Crystal record: Mg3CoSi2O8 (Imma)

The starting structure is that of Mg2SiO4 (Imma), with the Mg on one of its sites replaced by Co.

Method
VASP relaxed the atoms and the lattice in PBE+U, with PBE PAW potentials (O, Mg, Si, Co), a 520 eV cutoff, Gaussian smearing of 0.05 eV, U = 3.32 eV on Co d and 5×5×5 k-points along the computed cell's own vectors. r2SCAN was run once at that geometry, with no U, from the same starting spins. The spins are collinear and spin–orbit coupling is left out, so no moment has an orbital part. An atom's moment is the part within a sphere round it, so the atoms' moments needn't add up to the cell's. In a test, such moments on V to Ni lay typically 0.2 to 0.4 μB from measured ordered moments. In a test, a search of spin orders like the one below ended with antiparallel spins for three in four known antiferromagnets, and with parallel ones for seven in eight ferromagnets.

Computing times, on virtual CPUs of a shared Intel Xeon server
Method | k-points | Work | Runs | Total CPU time
PBE+U (VASP) | 5×5×5 | 1 cell of 28 atoms, relaxed | 3 | 1.9 h
r2SCAN (VASP) | 5×5×5 | 1 cell of 28 atoms, fixed geometry | 1 | 85 min
A total includes any relaxation, mostly from another method's geometry, and further runs for band edges, spin states, other properties or references, whose cells and meshes can differ.

The PBE+U formation energy is against the pure elements, each relaxed by the same method but with no U on Co. It includes the fitted corrections of Wang et al. (2021) that the Materials Project uses: −0.687 eV for each O and −1.638 eV for each Co. In a test on known compounds, such values lay typically 0.05 eV per atom from measured enthalpies, and over 0.18 in one case of ten. It doesn't show whether the crystal is stable against other compounds.

Structure
The crystal is orthorhombic, Imma (No. 74), with a = 5.792 Å, b = 11.536 Å, c = 8.340 Å. These and the sites are of the conventional cell, and the computed one has 28 atoms.

Element | Site | Position | Spin moment in PBE+U (μB) | Spin moment in r2SCAN (μB)
O | 16j | 0.2368, 0.6241, 0.0072 | 0.04 | 0.04
O | 8h | 0, 0.5097, 0.2439 | 0.03 | 0.04
O | 4e | 0, 1/4, 0.2828 | 0.00 | 0.00
O | 4e | 0, 3/4, 0.2185 | 0.00 | 0.01
Mg | 4e | 0, 1/4, 0.5278 | 0.00 | 0.00
Mg | 8g | 1/4, 0.1275, 1/4 | 0.00 | 0.00
Si | 8h | 0, 0.6203, 0.1171 | 0.01 | 0.01
Co | 4b | 0, 0, 1/2 | 2.72 | 2.68

Results
Net spin moment of the 28-atom cell: PBE+U gives 6.00 μB, r2SCAN gives 6.00 μB
Formation energy: PBE+U gives −2.919 eV/atom
Volume: PBE+U gives 9.95 Å³ per atom

In PBE+U the state given has parallel spins, and a gap at the computed k-points. Its spins started with sizes of 4 μB on Co. The crystal was first relaxed from a start with parallel spins, and one other pattern of signs was then tried at that geometry. The first state is the one given. The other had antiparallel spins that cancel, and lay within 1 meV per atom of Co of it, above or below. So small a difference leaves the true order open. The relaxation kept the symmetry of the atoms and their starting spins. Any distortions of under 0.02 Å were then averaged out.